Trigonal NiSbTe from first principles

The starting structure is a calculated one from the Alexandria database (agm003159889).

Method
We optimised the atoms and lattice with plane-wave rVV10 in our DFT code, keeping the symmetry. We then ran the hybrid HSE06 (our DFT code) on the result. For comparison we relaxed it with r2SCAN+rVV10 (our DFT code).

Computing times, on virtual CPUs of a shared AMD EPYC server
Method | k-points | One run
rVV10 (our DFT code) | 10×10×7 | 22 s on 1 CPU
r2SCAN+rVV10 (our DFT code) | 10×10×7 | 22 s on 1 CPU
r2SCAN+SOC (VASP) | 10×10×7 | not given
HSE06 (our DFT code) | 8×8×6 | 58 s on 2 CPUs
RPA@r2SCAN (VASP) | n/a | not given
PBEsol+DMFT (w2dynamics) | 16×16×10 | not given
One run is the wall time to compute the 3-atom cell from scratch, at fixed geometry with those k-points, plus any analysis of its bands, orbitals and charges, which differs between methods. The RPA's time for a cell covers about twenty starts of its program, on the primitive cell and several k-meshes, which count as one run. DMFT's k-points and times are for primitive cells, which can have fewer atoms, and one run covers its bands and all the iterations of its loop.

rVV10: This metal's shear constants change too much with the k-mesh or smearing to give. The properties listed below are for a state with no moment on Ni. The Fermi velocity is from interpolated bands, which at times puts it 10 to 20% too low. HSE06 tends to make a metal's bands too wide and its moments too large, so a GGA is often nearer to measurement. The density of states is a broadened average over interpolated bands, and can be 20% or more from the value at the Fermi level itself. The geometry comes from the rVV10 functional, which tends to make lattice constants too large, by up to about 3%.

Structure
The crystal is trigonal (P3m1). Its primitive cell in JSON:
{"lattice_angstrom": [[3.9461, 0.0, 0.0], [-1.9731, 3.4174, 0.0], [0.0, 0.0, 5.2851]], "species": ["Ni", "Sb", "Te"], "fractional": [[0.0, 0.0, 0.0006], [0.3333, 0.6667, 0.2427], [0.6667, 0.3333, 0.7638]]}

Properties
Property | rVV10 | HSE06 | r2SCAN+rVV10
Formation energy (eV/atom) | −0.146 | n/a | −0.198
Volume per atom (Å³) | 23.76 | n/a | 22.28
Bulk modulus (GPa) | 48 | n/a | 51
Density of states at E_F (states/eV per atom) | 0.43 | 0.33 | 0.36
Highest phonon at Γ (cm⁻¹) | 204 | n/a | 228
Mean Fermi velocity (10⁵ m/s) | 7.2 | 8.8 | 8.2

It has no band gap in rVV10, and the states at the Fermi level are mainly Te p and Ni d. It has none in HSE06 either. Dynamical mean-field theory (PBEsol+DMFT in w2dynamics; U = 8.5 eV and J = 0.93 eV on Ni d; a static U of 2 eV on Sb p and 2 eV on Te p) describes the paramagnet at 600 K. Such results depend on U and J, and some true Mott insulators stay metals. The paramagnet is a Fermi liquid. It has a mass enhancement of 1.1 and no large unscreened d moment.

Stability
At 0 K, rVV10 finds no imaginary vibration at the zone centre. The RPA's numerical error is about 5 meV per atom in a crystal with a clear gap and 15 in one without, or at times three times that, so it doesn't resolve smaller differences. Its formation energies count from magnetic elements whose own energies can be 0.1 to 0.2 eV per atom off. In RPA@r2SCAN (VASP), at the rVV10 geometry and so with some strain energy, this crystal's formation energy from the elements is −0.167 eV/atom.